Crystal record: ZnCdSn4O6 (Pm)

ZnCdSn4O6 was modelled from MgCdSn4O6 (Pm; itself made from SnO by substitution) by replacing Mg by Zn.

We optimised the atoms and lattice with plane-wave r2SCAN in VASP, keeping the symmetry. We then ran the hybrid HSE06 (VASP) on the result. For comparison we relaxed it with PBEsol (Quantum ESPRESSO).

Computing times, on virtual CPUs of a shared AMD EPYC server
Method | k-points | One run
r2SCAN (VASP) | 6×8×4 | not given
r2SCAN (GPAW) | 6×8×4 | 24 min on 8 CPUs
PBEsol (Quantum ESPRESSO) | 6×8×4 | not given
HSE06 (VASP) | 3×5×2 | not given
One run is the wall time to compute the 12-atom cell from scratch, at fixed geometry with those k-points, plus any analysis of its bands, orbitals and charges, which differs between methods.

A machine-learned potential finds that this structure, once disturbed, distorts and gains at least 14 meV per atom.

Property | Method and value
Band gap (eV) | r2SCAN gives 0.63, HSE06 gives 1.02, PBEsol gives 0.45
Formation energy (eV/atom) | r2SCAN gives −1.289, PBEsol gives −1.196
Volume per atom (Å³) | r2SCAN gives 18.06, PBEsol gives 17.44
Harmonic-mean electron mass (m_e) | r2SCAN gives 0.863
Harmonic-mean hole mass (m_e) | r2SCAN gives 1.40

In r2SCAN the gap is indirect; the valence edge is mainly Sn s and O p. The machine-learned potential MACE-MPA-0 disagrees on the volume per atom, giving 19.88 Å³.

At 0 K, the machine-learned potential MACE-MPA-0 finds no imaginary vibration in a supercell of 48 atoms.

The crystal is monoclinic (Pm). Its primitive cell in extended XYZ format, in Å:
12
Lattice="5.7518 0 0.1818 0 4.0633 0 0.0038 0 9.275" pbc="T T T"
O 0.643 2.032 7.636
O 5.264 0 9.389
O 3.032 2.032 4.914
O 1.717 0 5.93
O 5.061 2.032 1.718
O 4.136 0 3.35
Zn 3.727 2.032 3.125
Cd 1.512 0 8.135
Sn 3.812 0 5.526
Sn 4.547 2.032 8.882
Sn 0.17 0 1.977
Sn 0.917 2.032 5.433

Zn has 4 O at 1.92 to 2.08 Å; Cd has 4 O at 2.21 to 2.27 Å; Sn has 4 O at 2.13 to 2.26 Å.